Relaxed structures: Ba3W2O9

In Ba3W2O9, one W atom in 4 was replaced by Zn, Re or Ir. All runs used one cell of 28 atoms, in which the atoms and the lattice relaxed.

Zn substituting for W in Ba3W2O9 (R-3c), 1 in 4, spin-polarized, relaxed in r2SCAN:
{"group": "R3", "cell": {"a": 10.247, "c": 13.73}, "sites": [["Ba", "9b", 0.0009, 0.3289, 0.5825], ["Ba", "9b", 0.0108, 0.6721, 0.7552], ["O", "9b", 0.0033, 0.8417, 0.9179], ["O", "9b", 0.0224, 0.1691, 0.4027], ["O", "9b", 0.1432, 0.0002, 0.7546], ["O", "9b", 0.1586, 0.4864, 0.7572], ["O", "9b", 0.1598, 0.1347, 0.2413], ["O", "9b", 0.1629, 0.1565, 0.5909], ["W", "3a", 0, 0, 0.3453], ["W", "3a", 0, 0, 0.648], ["W", "3a", 0, 0, 0.8614], ["Zn", "3a", 0, 0, 0.1386]]}

Zn substituting for W in Ba3W2O9 (R-3c), 1 in 4, spin-polarized, relaxed in PBEsol:
{"group": "R3", "cell": {"a": 10.079, "c": 13.723}, "sites": [["Ba", "9b", 0.0004, 0.336, 0.9153], ["Ba", "9b", 0.0131, 0.6712, 0.7536], ["O", "9b", 0.0014, 0.1461, 0.753], ["O", "9b", 0.003, 0.8384, 0.9155], ["O", "9b", 0.0169, 0.1702, 0.4065], ["O", "9b", 0.1551, 0.1437, 0.2456], ["O", "9b", 0.1598, 0.488, 0.7552], ["O", "9b", 0.1654, 0.1597, 0.5894], ["W", "3a", 0, 0, 0.3491], ["W", "3a", 0, 0, 0.646], ["W", "3a", 0, 0, 0.8598], ["Zn", "3a", 0, 0, 0.1426]]}

Re substituting for W in Ba3W2O9 (R-3c), 1 in 4, spin-polarized, relaxed in r2SCAN:
{"group": "R3", "cell": {"a": 10.163, "c": 13.918}, "sites": [["Ba", "9b", 0.0006, 0.3301, 0.2492], ["Ba", "9b", 0.0008, 0.6709, 0.751], ["O", "9b", 0, 0.8519, 0.2476], ["O", "9b", 0.0003, 0.1454, 0.7511], ["O", "9b", 0.0005, 0.839, 0.9122], ["O", "9b", 0.001, 0.161, 0.4087], ["O", "9b", 0.1614, 0.1604, 0.5897], ["O", "9b", 0.162, 0.0009, 0.0902], ["Re", "3a", 0, 0, 0.1455], ["W", "3a", 0, 0, 0.3524], ["W", "3a", 0, 0, 0.6457], ["W", "3a", 0, 0, 0.857]]}

Ir substituting for W in Ba3W2O9 (R-3c), 1 in 4, spin-polarized, relaxed in r2SCAN:
{"group": "R3", "cell": {"a": 10.134, "c": 14.005}, "sites": [["Ba", "9b", 0.0013, 0.3312, 0.2482], ["Ba", "9b", 0.0085, 0.6729, 0.7504], ["Ir", "3a", 0, 0, 0.1507], ["O", "9b", 0.0007, 0.1626, 0.0878], ["O", "9b", 0.001, 0.8388, 0.9107], ["O", "9b", 0.001, 0.146, 0.7508], ["O", "9b", 0.0027, 0.1627, 0.41], ["O", "9b", 0.1474, 0.1461, 0.249], ["O", "9b", 0.1622, 0.1602, 0.5902], ["W", "3a", 0, 0, 0.356], ["W", "3a", 0, 0, 0.6461], ["W", "3a", 0, 0, 0.8559]]}

Ir substituting for W in Ba3W2O9 (R-3c), 1 in 4, spin-polarized, relaxed in PBEsol:
{"group": "R3", "cell": {"a": 10.04, "c": 13.88}, "sites": [["Ba", "9b", 0.0013, 0.3304, 0.2481], ["Ba", "9b", 0.0091, 0.6738, 0.7506], ["Ir", "3a", 0, 0, 0.1504], ["O", "9b", 0.0009, 0.8369, 0.9119], ["O", "9b", 0.001, 0.1643, 0.0866], ["O", "9b", 0.0016, 0.1477, 0.751], ["O", "9b", 0.0037, 0.1651, 0.4107], ["O", "9b", 0.1491, 0.1473, 0.2487], ["O", "9b", 0.1645, 0.1616, 0.5894], ["W", "3a", 0, 0, 0.3562], ["W", "3a", 0, 0, 0.6459], ["W", "3a", 0, 0, 0.8565]]}
